Orthorhombic CaInCl3 from first principles

CaInCl3 was modelled from CaInBr3 (Cmcm) by replacing Br by Cl.

The geometry is from r2SCAN (our DFT code, 500 eV cutoff) under symmetry constraints. Single-point runs followed with G0W0@r2SCAN (VASP). Values from PBEsol (our DFT code) follow a separate relaxation.

Computing times, on virtual CPUs of a shared AMD EPYC server
Method | k-points | One run
r2SCAN (our DFT code) | 7×7×3 | 57 s on 1 CPU
PBEsol (our DFT code) | 7×7×3 | 32 s on 1 CPU
r2SCAN (our DFT code, second run) | 7×7×3 | 32 s on 1 CPU
TASK (VASP) | 7×7×3 | not given
HSE06 (our DFT code) | 4×4×2 | 35 s on 2 CPUs
HSE12+SOC (our DFT code) | 4×4×2 | 2.6 min on 4 CPUs
G0W0@r2SCAN (VASP) | 4×4×1 | not given
evGW0@PBEsol (VASP) | 4×4×1 | not given
G0W0+BSE (VASP) | 6×6×2 | not given
One run is the wall time to compute the 10-atom cell from scratch, at fixed geometry with those k-points, plus any analysis of its bands, orbitals and charges, which differs between methods. The time of a method with +BSE in its name includes its semilocal bands and screening, but not the run whose gap it borrows.

The G0W0@r2SCAN gap is rough, as its basis and k-mesh aren't fully converged.

Property | r2SCAN | G0W0@r2SCAN | PBEsol
Band gap (eV) | 3.71 | 5.38 | 3.20
Formation energy (eV/atom) | −2.037 | n/a | −1.807
Volume per atom (Å³) | 28.56 | n/a | 27.27
Bulk modulus (GPa) | n/a | n/a | 23
Harmonic-mean electron mass (m_e) | 1.461 | n/a | 0.512
Harmonic-mean hole mass (m_e) | 1.65 | n/a | 1.50

In r2SCAN the gap is indirect; the valence edge is mainly Cl p and In s. The self-consistent evGW0@PBEsol in the program VASP gives a band gap of 5.28 eV. Excitons were added by the Bethe-Salpeter equation (G0W0+BSE, in VASP), on PBEsol bands moved rigidly to the gap of G0W0@r2SCAN. In tests, such excitons' binding energies lay up to 35% above those of published calculations. The ions are held still. In a polar crystal their screening weakens the real binding, at times severalfold if it is well under 1 eV. The equation's k-mesh and limited bands can put its refractive index 5% off, or 10% near the absorption edge. Too narrow a borrowed gap puts the excitons too low by as much, and an index too high. In G0W0+BSE, the lowest direct exciton's binding energy is 0.81 eV, the lowest bright exciton's energy is 4.87 eV and the mean refractive index at 589 nm is 2.00. The binding energy counts from the smallest direct gap, and that exciton is dark or weak.

At 0 K, r2SCAN finds a vibration that is very soft or unstable, though PBEsol finds no imaginary vibration at the zone centre.

data_CaInCl3
_symmetry_space_group_name_H-M 'Cmcm'
_symmetry_Int_Tables_number 63
_cell_length_a 4.063
_cell_length_b 13.56
_cell_length_c 10.368
_cell_angle_alpha 90
_cell_angle_beta 90
_cell_angle_gamma 90
loop_
_atom_site_label
_atom_site_fract_x
_atom_site_fract_y
_atom_site_fract_z
Ca1 0 0 0
Cl1 0 0.064 0.25
Cl2 0 0.3678 0.0404
In1 0 0.7331 0.25

Ca has 6 Cl at 2.73 to 2.74 Å; In has 8 Cl at 3.06 to 3.49 Å.